Crystal record: HgCrSbO4 (Pnma)

The starting structure is that of LiCoAsO4 (Pnma), with Co replaced by Cr, Li replaced by Hg, and As replaced by Sb.

VASP relaxed the atoms and the lattice in PBE+U, with PBE PAW potentials (O, Cr_pv, Sb, Hg), a 520 eV cutoff, Gaussian smearing of 0.05 eV, U = 3.7 eV on Cr d and 2×4×4 k-points along the computed cell's own vectors. r2SCAN was run once at that geometry, with no U, from the same starting spins. Its potential for Cr has the 3p shell in the core. The spins are collinear and spin–orbit coupling is left out, so no moment has an orbital part. An atom's moment is the part within a sphere round it, so the atoms' moments needn't add up to the cell's. In a test, such moments on V to Ni lay typically 0.2 to 0.4 μB from measured ordered moments. In a test, a search of spin orders like the one below ended with antiparallel spins for three in four known antiferromagnets, and with parallel ones for seven in eight ferromagnets.

Computing times, on virtual CPUs of a shared Intel Xeon server
Method | k-points | Work | Runs | Total CPU time
PBE+U (VASP) | 2×4×4 | 1 cell of 28 atoms, relaxed | 12 | 15 h
r2SCAN (VASP) | 2×4×4 | 1 cell of 28 atoms, fixed geometry | 1 | 2.8 h
A total includes any relaxation, mostly from another method's geometry, and further runs for band edges, spin states, other properties or references, whose cells and meshes can differ.

A machine-learned potential finds that the relaxed structure, once disturbed, distorts and gains about 83 meV per atom or more. In a metal, r2SCAN tends to overstate moments. The PBE+U formation energy is against the pure elements, each relaxed by the same method but with no U on Cr. It includes the fitted corrections of Wang et al. (2021) that the Materials Project uses: −0.687 eV for each O and −1.999 eV for each Cr. In a test on known compounds, such values lay typically 0.05 eV per atom from measured enthalpies, and over 0.18 in one case of ten. It doesn't show whether the crystal is stable against other compounds.

Net spin moment of the 28-atom cell: PBE+U gives 0.00 μB, r2SCAN gives 0.00 μB
Formation energy: PBE+U gives −1.374 eV/atom
Volume: PBE+U gives 16.62 Å³ per atom

In PBE+U the state given has antiparallel spins that cancel, and no gap or one of under 0.1 eV. Its spins started with sizes of 4 μB on Cr. The crystal was first relaxed from a start with parallel spins, and two other patterns of signs were then tried at that geometry. The lower lay 6 meV per atom of Cr below the first state, so it was relaxed in its turn and is the one given. The first had parallel spins, with a net moment of 15.56 μB for this cell. So small a difference leaves the true order open. The relaxation kept the symmetry of the atoms and their starting spins. Any distortions of under 0.02 Å were then averaged out.

The crystal is orthorhombic (Pnma). Its 28-atom cell in POSCAR format:
HgCrSbO4
1.0
11.404 0 0
0 6.8266 0
0 0 5.978
O Cr Sb Hg
16 4 4 4
Direct
0.3675 0.25 0.7905
0.6325 0.75 0.2095
0.8675 0.25 0.7095
0.1325 0.75 0.2905
0.9494 0.75 0.8951
0.4494 0.75 0.6049
0.5506 0.25 0.3951
0.0506 0.25 0.1049
0.1805 0.5328 0.8115
0.8195 0.4672 0.1885
0.6805 0.5328 0.6885
0.1805 0.9672 0.8115
0.3195 0.0328 0.3115
0.3195 0.4672 0.3115
0.8195 0.0328 0.1885
0.6805 0.9672 0.6885
0.3023 0.75 0.4161
0.6977 0.25 0.5839
0.8023 0.75 0.0839
0.1977 0.25 0.9161
0.887 0.25 0.0332
0.387 0.25 0.4668
0.113 0.75 0.9668
0.613 0.75 0.5332
0.5 0 0
0 0 0.5
0.5 0.5 0
0 0.5 0.5

Spin moments in μB, in the same order of atoms:
PBE+U: −0.02 0.02 0.02 −0.02 0.04 −0.04 0.04 −0.04 −0.02 0.02 0.02 −0.02 −0.02 −0.02 0.02 0.02 3.66 −3.66 −3.66 3.66 −0.02 0.02 0.02 −0.02 0.00 0.00 0.00 0.00
r2SCAN: −0.02 0.02 0.02 −0.02 0.04 −0.04 0.04 −0.04 −0.03 0.03 0.03 −0.03 −0.03 −0.03 0.03 0.03 3.52 −3.52 −3.52 3.52 −0.02 0.02 0.02 −0.02 0.00 0.00 0.00 0.00